Crystal record: Ba2HfPbO6 (I4/m)

This crystal was built from Ba2ZrPbO6 (I4/m; itself made from BaZrO3 by substitution) by replacing Zr by Hf.

Structure relaxed by PBEsol in our DFT code. Also run on that structure: the hybrid HSE06 (VASP) and r2SCAN (our DFT code). Relaxed separately: the machine-learned potential SevenNet-l3i5.

Computing times, on virtual CPUs of a shared Intel Xeon (Granite Rapids) server
Method | k-points | One run
PBEsol (our DFT code) | 6×6×6 | 26 s on 1 CPU
r2SCAN (our DFT code) | 6×6×6 | 41 s on 1 CPU
HSE06 (VASP) | 3×3×3 | not given
SevenNet-l3i5 | n/a | under 1 s on 1 CPU
One run is the wall time to compute the 10-atom cell from scratch, at fixed geometry with those k-points, plus any analysis of its bands, orbitals and charges, which differs between methods.

Spin-orbit coupling is left out of the properties listed below, though the crystal holds Pb. A static permittivity above about 25 can be sensitive to the pseudopotentials for Ba and Hf. Programs then differ by 10 to 40%, and two that agree can share an error.

The crystal is tetragonal (I4/m). Its primitive cell in POSCAR format:
Ba2HfPbO6
1.0
-2.9644 2.9644 4.2362
2.9644 -2.9644 4.2362
2.9644 2.9644 -4.2362
O Hf Ba Pb
6 1 2 1
Direct
0.756 0.756 0
0.244 0.244 0
0.2093 0.7209 0.9302
0.7907 0.2791 0.0698
0.7209 0.7907 0.5117
0.2791 0.2093 0.4883
0 0 0
0.75 0.25 0.5
0.25 0.75 0.5
0.5 0.5 0

Property | Method and value
Band gap (eV) | PBEsol gives 2.28, HSE06 gives 3.75, r2SCAN gives 2.78
Formation energy (eV/atom) | PBEsol gives −2.605, SevenNet-l3i5 gives −2.545
Volume per atom (Å³) | PBEsol gives 14.89, SevenNet-l3i5 gives 15.59
Mean static permittivity | PBEsol gives 30.5
Bulk modulus (GPa) | SevenNet-l3i5 gives 134
Harmonic-mean electron mass (m_e) | PBEsol gives 0.387, r2SCAN gives 0.394

In PBEsol the gap is direct; the valence edge is mainly O p; the conduction edge is mainly Pb s, O p and Hf d.

At 0 K, PBEsol finds a vibration that is very soft or unstable, though PBEsol in the program VASP finds no imaginary vibration at the zone centre.